Computed properties of HfSnS2Se2 (C2/m)

The starting structure is that of SnSe2 (P-3m1), with 1/2 of the Se replaced by S and 1/2 of the Sn replaced by Hf in one ordered arrangement.

How was it computed?
The geometry is from PBE+D3(BJ) (GPAW, 550 eV cutoff) under symmetry constraints.

Computing times, on virtual CPUs of a shared server
Method | k-points | One run
PBE+D3(BJ) (GPAW) | 10×6×10 | 4 min on 8 CPUs
One run is the wall time to compute the 6-atom cell from scratch, at fixed geometry with those k-points, plus any analysis of its bands, orbitals and charges, which differs between methods.

The density of states is a broadened average over interpolated bands, and can be 20% or more from the value at the Fermi level itself. The formation energy's elemental references include the S8 molecule.

Where are the atoms?
The crystal is monoclinic (C2/m). Its primitive cell in extended XYZ format, in Å:
6
Lattice="0 3.679 0 -2.9209 0 5.78 3.8637 -1.8395 5.6661" pbc="T T T"
S 0.157 0 9.798
S 0.785 1.839 1.648
Se -0.474 0 4.553
Se 1.417 1.839 6.893
Sn 0 0 0
Hf -1.46 1.839 2.89

What does the calculation predict?
Formation energy (eV/atom): PBE+D3(BJ) gives −0.910
Volume per atom (Å³): PBE+D3(BJ) gives 23.84
Density of states at E_F (states/eV per atom): PBE+D3(BJ) gives 0.17

It has no band gap in PBE+D3(BJ).